Relaxed structures: Ti5Ge3

In Ti5Ge3, one Ge atom in 12 was replaced by Al or Si. All runs used one cell of 32 atoms, in which the atoms and the lattice relaxed.

Ti5Ge3 (P63/mcm), relaxed in r2SCAN:
{"group": "P6_3/mcm", "cell": {"a": 7.547, "c": 5.198}, "sites": [["Ge", "6g", 0, 0.3892, 0.75], ["Ti", "4d", "1/3", "2/3", 0], ["Ti", "6g", 0, 0.2512, 0.25]]}

Ti5Ge3 (P63/mcm), relaxed in HSE06:
{"group": "P6_3/mcm", "cell": {"a": 7.521, "c": 5.171}, "sites": [["Ge", "6g", 0, 0.3902, 0.75], ["Ti", "4d", "1/3", "2/3", 0], ["Ti", "6g", 0, 0.2497, 0.25]]}

Ti5Ge3 (P63/mcm), relaxed in HSEsol:
{"group": "P6_3/mcm", "cell": {"a": 7.463, "c": 5.125}, "sites": [["Ge", "6g", 0, 0.3902, 0.75], ["Ti", "4d", "1/3", "2/3", 0], ["Ti", "6g", 0, 0.2497, 0.25]]}

Al substituting for Ge in Ti5Ge3 (P63/mcm), 1 in 12, relaxed in r2SCAN:
{"group": "Amm2", "cell": {"a": 10.403, "b": 13.109, "c": 7.55}, "sites": [["Al", "2b", 0.5, 0, 0.6034], ["Ge", "2a", 0, 0, 0.6116], ["Ge", "4c", 0.2565, 0, 0.3932], ["Ge", "4d", 0, 0.1945, 0.1946], ["Ge", "4e", 0.5, 0.1943, 0.1943], ["Ge", "8f", 0.249, 0.1941, 0.8053], ["Ti", "2a", 0, 0, 0.2523], ["Ti", "2b", 0.5, 0, 0.2429], ["Ti", "4c", 0.249, 0, 0.7532], ["Ti", "4d", 0, 0.1258, 0.8746], ["Ti", "4e", 0.5, 0.1248, 0.8744], ["Ti", "8f", 0.1244, 0.1661, 0.4996], ["Ti", "8f", 0.2485, 0.1255, 0.1264], ["Ti", "8f", 0.3742, 0.1693, 0.499]]}

Al substituting for Ge in Ti5Ge3 (P63/mcm), 1 in 12, relaxed in PBEsol:
{"group": "Amm2", "cell": {"a": 10.309, "b": 13.024, "c": 7.5}, "sites": [["Al", "2b", 0.5, 0, 0.6034], ["Ge", "2a", 0, 0, 0.6106], ["Ge", "4c", 0.2559, 0, 0.3936], ["Ge", "4d", 0, 0.1949, 0.1948], ["Ge", "4e", 0.5, 0.1948, 0.1949], ["Ge", "8f", 0.249, 0.1944, 0.8049], ["Ti", "2a", 0, 0, 0.2512], ["Ti", "2b", 0.5, 0, 0.2413], ["Ti", "4c", 0.2483, 0, 0.7542], ["Ti", "4d", 0, 0.1254, 0.8748], ["Ti", "4e", 0.5, 0.1248, 0.8752], ["Ti", "8f", 0.1245, 0.1661, 0.4996], ["Ti", "8f", 0.2487, 0.1251, 0.126], ["Ti", "8f", 0.3742, 0.1693, 0.499]]}

Al substituting for Ge in Ti5Ge3 (P63/mcm), 1 in 12, relaxed in HSE06:
{"group": "Amm2", "cell": {"a": 10.352, "b": 13.051, "c": 7.529}, "sites": [["Al", "2b", 0.5, 0, 0.6045], ["Ge", "2a", 0, 0, 0.6109], ["Ge", "4c", 0.2558, 0, 0.3932], ["Ge", "4d", 0, 0.1951, 0.1951], ["Ge", "4e", 0.5, 0.1948, 0.1947], ["Ge", "8f", 0.2491, 0.1946, 0.8047], ["Ti", "2a", 0, 0, 0.2511], ["Ti", "2b", 0.5, 0, 0.2438], ["Ti", "4c", 0.2487, 0, 0.7544], ["Ti", "4d", 0, 0.1249, 0.8756], ["Ti", "4e", 0.5, 0.1235, 0.8761], ["Ti", "8f", 0.1245, 0.1661, 0.4995], ["Ti", "8f", 0.2484, 0.1246, 0.125], ["Ti", "8f", 0.3743, 0.1691, 0.4987]]}

Al substituting for Ge in Ti5Ge3 (P63/mcm), 1 in 12, relaxed in HSEsol:
{"group": "Amm2", "cell": {"a": 10.262, "b": 12.953, "c": 7.471}, "sites": [["Al", "2b", 0.5, 0, 0.6044], ["Ge", "2a", 0, 0, 0.6107], ["Ge", "4c", 0.2558, 0, 0.3933], ["Ge", "4d", 0, 0.1951, 0.1951], ["Ge", "4e", 0.5, 0.1949, 0.1949], ["Ge", "8f", 0.249, 0.1946, 0.8047], ["Ti", "2a", 0, 0, 0.2512], ["Ti", "2b", 0.5, 0, 0.2432], ["Ti", "4c", 0.2484, 0, 0.7544], ["Ti", "4d", 0, 0.1249, 0.8755], ["Ti", "4e", 0.5, 0.1237, 0.8762], ["Ti", "8f", 0.1244, 0.1661, 0.4995], ["Ti", "8f", 0.2484, 0.1247, 0.1251], ["Ti", "8f", 0.3742, 0.1692, 0.4987]]}

Si substituting for Ge in Ti5Ge3 (P63/mcm), 1 in 12, relaxed in r2SCAN:
{"group": "Amm2", "cell": {"a": 10.384, "b": 13.049, "c": 7.542}, "sites": [["Ge", "2b", 0.5, 0, 0.6116], ["Ge", "4c", 0.249, 0, 0.3899], ["Ge", "4d", 0, 0.1943, 0.1934], ["Ge", "4e", 0.5, 0.1947, 0.195], ["Ge", "8f", 0.25, 0.1949, 0.8056], ["Si", "2a", 0, 0, 0.6091], ["Ti", "2a", 0, 0, 0.2547], ["Ti", "2b", 0.5, 0, 0.2521], ["Ti", "4c", 0.2463, 0, 0.7479], ["Ti", "4d", 0, 0.1237, 0.8716], ["Ti", "4e", 0.5, 0.1254, 0.8749], ["Ti", "8f", 0.1243, 0.1657, 0.5005], ["Ti", "8f", 0.2501, 0.1252, 0.1254], ["Ti", "8f", 0.3749, 0.1666, 0.5002]]}

Si substituting for Ge in Ti5Ge3 (P63/mcm), 1 in 12, relaxed in PBEsol:
{"group": "Amm2", "cell": {"a": 10.289, "b": 12.963, "c": 7.492}, "sites": [["Ge", "2b", 0.5, 0, 0.6107], ["Ge", "4c", 0.2491, 0, 0.3906], ["Ge", "4d", 0, 0.1947, 0.1939], ["Ge", "4e", 0.5, 0.1951, 0.1953], ["Ge", "8f", 0.2499, 0.1953, 0.8052], ["Si", "2a", 0, 0, 0.6085], ["Ti", "2a", 0, 0, 0.2535], ["Ti", "2b", 0.5, 0, 0.2512], ["Ti", "4c", 0.2467, 0, 0.7488], ["Ti", "4d", 0, 0.1234, 0.8723], ["Ti", "4e", 0.5, 0.1249, 0.8754], ["Ti", "8f", 0.1243, 0.1658, 0.5005], ["Ti", "8f", 0.2502, 0.1247, 0.1249], ["Ti", "8f", 0.3749, 0.1666, 0.5002]]}

Si substituting for Ge in Ti5Ge3 (P63/mcm), 1 in 12, relaxed in HSE06:
{"group": "Amm2", "cell": {"a": 10.331, "b": 13.004, "c": 7.514}, "sites": [["Ge", "2a", 0, 0, 0.6105], ["Ge", "4c", 0.2508, 0, 0.3907], ["Ge", "4d", 0, 0.1951, 0.1954], ["Ge", "4e", 0.5, 0.1948, 0.1939], ["Ge", "8f", 0.25, 0.1954, 0.8052], ["Si", "2b", 0.5, 0, 0.6086], ["Ti", "2a", 0, 0, 0.2506], ["Ti", "2b", 0.5, 0, 0.2535], ["Ti", "4c", 0.2534, 0, 0.7494], ["Ti", "4d", 0, 0.1246, 0.8756], ["Ti", "4e", 0.5, 0.1231, 0.8724], ["Ti", "8f", 0.1251, 0.1666, 0.5003], ["Ti", "8f", 0.2499, 0.1245, 0.1246], ["Ti", "8f", 0.3756, 0.1656, 0.5005]]}

Si substituting for Ge in Ti5Ge3 (P63/mcm), 1 in 12, relaxed in HSEsol:
{"group": "Amm2", "cell": {"a": 10.24, "b": 12.906, "c": 7.457}, "sites": [["Ge", "2b", 0.5, 0, 0.6104], ["Ge", "4c", 0.2491, 0, 0.3909], ["Ge", "4d", 0, 0.1949, 0.194], ["Ge", "4e", 0.5, 0.1951, 0.1954], ["Ge", "8f", 0.25, 0.1954, 0.8051], ["Si", "2a", 0, 0, 0.6085], ["Ti", "2a", 0, 0, 0.2531], ["Ti", "2b", 0.5, 0, 0.2506], ["Ti", "4c", 0.2469, 0, 0.7495], ["Ti", "4d", 0, 0.1232, 0.8726], ["Ti", "4e", 0.5, 0.1246, 0.8756], ["Ti", "8f", 0.1244, 0.1658, 0.5004], ["Ti", "8f", 0.2501, 0.1245, 0.1246], ["Ti", "8f", 0.3749, 0.1666, 0.5002]]}
